Relaxed structures: MgLaMn2Al

In MgLaMn2Al, a fraction x of the La atoms was replaced by Sc. Every composition used one cell of 10 atoms with 2 of these sites, and the atoms and the lattice relaxed.

MgLaMn2Al (F222), spin-polarized, relaxed in PBEsol (our DFT code) (doubtful):
{"group": "F222", "cell": {"a": 6.044, "b": 6.049, "c": 10.275}, "sites": [["Al", "4d", 0.25, 0.25, 0.75], ["La", "4a", 0, 0, 0], ["Mg", "4c", 0.25, 0.25, 0.25], ["Mn", "8g", 0, 0, 0.4062]]}

MgLaMn2Al (F222), spin-polarized, relaxed in AM05 (VASP):
{"group": "F222", "cell": {"a": 6.077, "b": 6.082, "c": 10.157}, "sites": [["Al", "4d", 0.25, 0.25, 0.75], ["La", "4a", 0, 0, 0], ["Mg", "4c", 0.25, 0.25, 0.25], ["Mn", "8g", 0, 0, 0.4092]]}

MgLaMn2Al (F222), spin-polarized, relaxed in r2SCAN (our DFT code) (doubtful):
{"group": "F222", "cell": {"a": 6.193, "b": 6.201, "c": 11.67}, "sites": [["Al", "4d", 0.25, 0.25, 0.75], ["La", "4a", 0, 0, 0], ["Mg", "4c", 0.25, 0.25, 0.25], ["Mn", "8g", 0, 0, 0.3876]]}

MgLaMn2Al (F222), spin-polarized, relaxed in HSE06 (our DFT code) (doubtful):
{"group": "F222", "cell": {"a": 6.4, "b": 6.402, "c": 11.727}, "sites": [["Al", "4c", 0.25, 0.25, 0.25], ["La", "4a", 0, 0, 0], ["Mg", "4d", 0.25, 0.25, 0.75], ["Mn", "8g", 0, 0, 0.3826]]}

MgLaMn2Al (F222), spin-polarized, relaxed in HSE12s (our DFT code) (doubtful):
{"group": "F222", "cell": {"a": 6.468, "b": 6.468, "c": 11.804}, "sites": [["Al", "4c", 0.25, 0.25, 0.25], ["La", "4a", 0, 0, 0], ["Mg", "4d", 0.25, 0.25, 0.75], ["Mn", "8g", 0, 0, 0.3821]]}

Mg2LaScMn4Al2 (C222), spin-polarized, relaxed in AM05 (VASP):
{"group": "C222", "cell": {"a": 5.903, "b": 10.101, "c": 5.905}, "sites": [["Al", "4k", 0.25, 0.25, 0.7554], ["La", "2c", 0, 0.5, 0.5], ["Mg", "4k", 0.25, 0.25, 0.2434], ["Mn", "4g", 0, 0.4126, 0], ["Mn", "4h", 0, 0.0909, 0.5], ["Sc", "2a", 0, 0, 0]]}

MgScMn2Al (I-4m2), spin-polarized, relaxed in PBEsol (our DFT code) (doubtful):
{"group": "I-4m2", "cell": {"a": 4.016, "c": 10.235}, "sites": [["Al", "2c", 0, 0.5, 0.25], ["Mg", "2d", 0, 0.5, 0.75], ["Mn", "4e", 0, 0, 0.4089], ["Sc", "2a", 0, 0, 0]]}
